Relaxed structures: InGa3N4

Biaxial strain was applied to InGa3N4 in the (010) plane. Positive strain is tensile. Indices refer to the conventional cell of the ordered crystal (Amm2). On the cubic axes of the simpler crystal in which Ga and In aren't told apart, (010) is of the type {110}. The atoms and the rest of the lattice relaxed, so that the only stress is the imposed one.

InGa3N4 (Amm2), -0.5% biaxial strain in the (010) plane, relaxed in PBE (VASP):
{"group": "Amm2", "cell": {"a": 3.285, "b": 6.641, "c": 9.334}, "sites": [["Ga", "2a", 0, 0, 0.4991], ["Ga", "4e", 0.5, 0.2478, 0.25], ["In", "2a", 0, 0, 0.9985], ["N", "2b", 0.5, 0, 0.1402], ["N", "2b", 0.5, 0, 0.6258], ["N", "4d", 0, 0.2357, 0.3683]]}

InGa3N4 (Amm2), -1% biaxial strain in the (010) plane, relaxed in PBE (VASP):
{"group": "Amm2", "cell": {"a": 3.269, "b": 6.661, "c": 9.287}, "sites": [["Ga", "2a", 0, 0, 0.4992], ["Ga", "4e", 0.5, 0.2475, 0.2497], ["In", "2a", 0, 0, 0.9976], ["N", "2b", 0.5, 0, 0.1403], ["N", "2b", 0.5, 0, 0.6263], ["N", "4d", 0, 0.2353, 0.3686]]}

InGa3N4 (Amm2), -1.5% biaxial strain in the (010) plane, relaxed in PBE (VASP):
{"group": "Amm2", "cell": {"a": 3.252, "b": 6.683, "c": 9.241}, "sites": [["Ga", "2a", 0, 0, 0.4993], ["Ga", "4e", 0.5, 0.2471, 0.2494], ["In", "2a", 0, 0, 0.9966], ["N", "2b", 0.5, 0, 0.1404], ["N", "2b", 0.5, 0, 0.6269], ["N", "4d", 0, 0.2349, 0.3689]]}

InGa3N4 (Amm2), -1.5% biaxial strain in the (010) plane, other dimensions held, relaxed in PBE (VASP):
{"group": "Amm2", "cell": {"a": 3.252, "b": 6.62, "c": 9.241}, "sites": [["Ga", "2a", 0, 0, 0.4993], ["Ga", "4e", 0.5, 0.2478, 0.2497], ["In", "2a", 0, 0, 0.9976], ["N", "2b", 0.5, 0, 0.1404], ["N", "2b", 0.5, 0, 0.6263], ["N", "4d", 0, 0.2352, 0.3685]]}
